Computed properties of Ga2BAs2Sb (Imm2)

The starting structure is that of GaAs (F-43m), with 1/3 of the Ga replaced by B and 1/3 of the As replaced by Sb in one ordered arrangement.

r2SCAN: meta-GGA DFT (our DFT code), gave the structure
G0W0@r2SCAN: many-body GW (VASP), at the r2SCAN geometry

Computing times, on virtual CPUs of a shared AMD EPYC server
Method | k-points | One run
r2SCAN (our DFT code) | 6×6×6 | 50 s on 1 CPU
r2SCAN-L (VASP) | 6×6×6 | not given
revTPSS (VASP) | 6×6×6 | not given
HISS+SOC (our DFT code) | 4×4×4 | 4.8 min on 4 CPUs
HSE06 (VASP) | 4×4×4 | not given
G0W0@r2SCAN (VASP) | 3×3×3 | not given
evGW@r2SCAN (VASP) | 3×3×3 | not given
One run is the wall time to compute the 6-atom cell from scratch, at fixed geometry with those k-points, plus any analysis of its bands, orbitals and charges, which differs between methods.

The G0W0@r2SCAN gap is rough, as its basis and k-mesh aren't fully converged. Spin-orbit coupling is left out of the properties listed below, though the crystal holds Sb. For the thermal conductivity, force constants were fitted to randomly displaced supercells, with k-meshes of their own, for the phonons' Boltzmann equation with three-phonon, four-phonon and isotope scattering. The crystal is perfect, ordered and at its 0 K volume, and conduction and scattering by electrons are left out. With r2SCAN or PBEsol, half of about 90 measured crystals came within a fifth and nine in ten within a factor of 2, not counting the softest and most anharmonic, for which no value is given. A random alloy can conduct several times less than an ordered one, and tens of times less if its masses differ widely. A learned potential lacks long-range dipole forces, and is typically 10 to 25% from DFT.

Property | Method and value
Band gap (eV) | r2SCAN gives 0.91, G0W0@r2SCAN gives 1.29
Formation energy (eV/atom) | r2SCAN gives −0.167
Volume per atom (Å³) | r2SCAN gives 21.10
Mean lattice thermal conductivity at 300 K (W/(m K)) | r2SCAN gives 35.7

In r2SCAN the gap is indirect. evGW@r2SCAN tends to overestimate gaps. The self-consistent evGW@r2SCAN in the program VASP gives a band gap of 1.36 eV. WC in the program GPAW disagrees on the band gap, giving 0.55 eV. All-electron PBEsol in the program FLEUR disagrees on the band gap, giving 0.57 eV.

At 0 K, r2SCAN finds no imaginary vibration at the zone centre.

The crystal is orthorhombic (Imm2). Its primitive cell in fractional coordinates:
a, b, c = 3.898, 5.588, 6.738 Å; α, β, γ = 65.51°, 106.81°, 90°
B 0 0.9733 0
Ga 0.6712 0.3418 0.3424
Ga 0.3288 0.6842 0.6576
As 0.1518 0.6216 0.3036
As 0.8482 0.9252 0.6964
Sb 0.5 0.204 0